Relaxed structures: Pb4SnSe5

One point defect at a time was put into Pb4SnSe5: Sn-on-Se antisite (site 2 of 3); Sn-on-Pb antisite (site 1 of 2); Pb vacancy (site 2 of 2). The perfect cell has 30 atoms. Its lattice was held, and the atoms relaxed.

A neutral Sn-on-Se antisite (site 2 of 3) in Pb4SnSe5 (C2/m), 30-atom cell, relaxed in PBEsol:
{"group": "C2/m", "cell": {"a": 7.434, "b": 12.875, "c": 17.708, "beta": 98.04}, "sites": [["Pb", "4i", 0.1, 0.5, 0.8026], ["Pb", "4i", 0.1979, 0, 0.6005], ["Pb", "8j", 0.1001, 0.1662, 0.8032], ["Pb", "8j", 0.2, 0.3313, 0.6008], ["Se", "4h", 0, 0.1671, 0.5], ["Se", "4i", 0.1002, 0, 0.295], ["Se", "4i", 0.1972, 0.5, 0.0936], ["Se", "8j", 0.0984, 0.3332, 0.2959], ["Se", "8j", 0.1987, 0.1659, 0.0942], ["Sn", "2a", 0, 0, 0], ["Sn", "2d", 0, 0.5, 0.5], ["Sn", "4g", 0, 0.3329, 0]]}

A neutral Sn-on-Pb antisite (site 1 of 2) in Pb4SnSe5 (C2/m), 30-atom cell, relaxed in PBEsol:
30
Lattice="0 -7.4336 0 -6.4377 -3.7168 0 2.1459 -1.2389 -17.5335" pbc="T T T"
Se -4.33 -7.453 -15.852
Se -0.002 -7.391 -15.852
Se -2.11 -3.737 -15.85
Pb -4.279 -9.919 -14.065
Pb -2.157 -6.203 -14.062
Pb 0.002 -2.465 -14.062
Se -2.146 -8.673 -12.281
Se -4.292 -4.955 -12.281
Se -0.001 -4.955 -12.301
Pb -4.297 -7.436 -10.508
Pb -0.001 -7.429 -10.508
Pb -2.143 -3.719 -10.507
Se -4.29 -9.913 -8.728
Se -2.146 -6.198 -8.728
Se 0.002 -2.476 -8.728
Pb -2.147 -8.675 -6.951
Pb -4.29 -4.953 -6.951
Pb -0.004 -4.954 -6.952
Se -4.291 -7.435 -5.165
Se 0.002 -7.434 -5.165
Se -2.143 -3.718 -5.15
Sn -4.301 -9.906 -3.485
Sn -2.148 -6.205 -3.487
Sn 0.008 -2.471 -3.487
Se -2.146 -8.71 -1.809
Se -4.259 -4.937 -1.809
Se -0.034 -4.936 -1.81
Pb -4.292 -7.435 -0.056
Pb 0.001 -7.433 -0.056
Sn -2.145 -3.717 -0.054

A neutral Pb vacancy (site 2 of 2) in Pb4SnSe5 (C2/m), 30-atom cell, spin-polarized, relaxed in PBEsol:
29
Lattice="0 -7.4336 0 -6.4377 -3.7168 0 2.1459 -1.2389 -17.5335" pbc="T T T"
Pb -2.152 -8.669 -17.481
Pb -4.293 -4.952 -17.488
Pb -0.004 -4.956 -17.488
Se -4.24 -7.463 -15.858
Se 0.003 -7.368 -15.861
Se -2.201 -3.752 -15.861
Pb -4.291 -9.909 -14.041
Pb -2.148 -6.197 -14.041
Se -2.203 -8.64 -12.267
Se 0.003 -5.019 -12.252
Se -4.235 -4.927 -12.252
Pb -4.29 -7.434 -10.612
Pb -0.004 -7.437 -10.617
Pb -2.145 -3.712 -10.617
Se -4.305 -9.925 -8.704
Se -2.141 -6.176 -8.704
Se 0.015 -2.486 -8.612
Pb -2.15 -8.67 -7.003
Pb -4.287 -4.965 -6.998
Pb 0.011 -4.955 -6.998
Se -0.026 -7.454 -5.117
Se -4.279 -7.441 -5.13
Se -2.141 -3.684 -5.117
Sn -4.29 -9.905 -3.483
Sn -2.151 -6.199 -3.483
Sn -0.001 -2.477 -3.485
Se -2.144 -8.674 -1.963
Se -4.285 -4.952 -1.862
Se 0 -4.964 -1.862
